Nb4N (Pm-3m)

This crystal was derived from V4N (Pm-3m; itself made from Mn4N by substitution) by replacing V by Nb.

Structure relaxed by PBEsol in the program GPAW. Relaxed separately: the machine-learned potential SevenNet-0 and BLYP (VASP).

Computing times, on virtual CPUs of a shared server
Method | k-points | One run
PBEsol (GPAW) | 10×10×10 | 2.5 min on 2 CPUs
BLYP (VASP) | 10×10×10 | not given
revTPSS (VASP) | 10×10×10 | not given
SevenNet-0 | n/a | under 1 s on 1 CPU
One run is the wall time to compute the 5-atom cell from scratch, at fixed geometry with those k-points, plus any analysis of its bands, orbitals and charges, which differs between methods.

A machine-learned potential finds that this structure, once disturbed, distorts and gains at least 58 meV per atom. The density of states is a broadened average over interpolated bands, and can be 20% or more from the value at the Fermi level itself.

{"space_group": "Pm-3m (No. 221)", "abc_angstrom": [4.249, 4.249, 4.249], "angles": [90, 90, 90], "sites": [["N", "1b", 0.5, 0.5, 0.5], ["Nb", "1a", 0, 0, 0], ["Nb", "3c", 0, 0.5, 0.5]]}

Property | Method and value
Formation energy (eV/atom) | PBEsol gives −0.491, SevenNet-0 gives −0.421, BLYP gives −0.332
Volume per atom (Å³) | PBEsol gives 15.34, SevenNet-0 gives 16.34, BLYP gives 16.68
Bulk modulus (GPa) | SevenNet-0 gives 184
Density of states at E_F (states/eV per atom) | PBEsol gives 0.96, BLYP gives 1.10
Highest phonon at Γ (cm⁻¹) | SevenNet-0 gives 353

It has no band gap in PBEsol, and the states at the Fermi level are mainly Nb d.

At 0 K, PBEsol in the program VASP finds no imaginary vibration at the zone centre.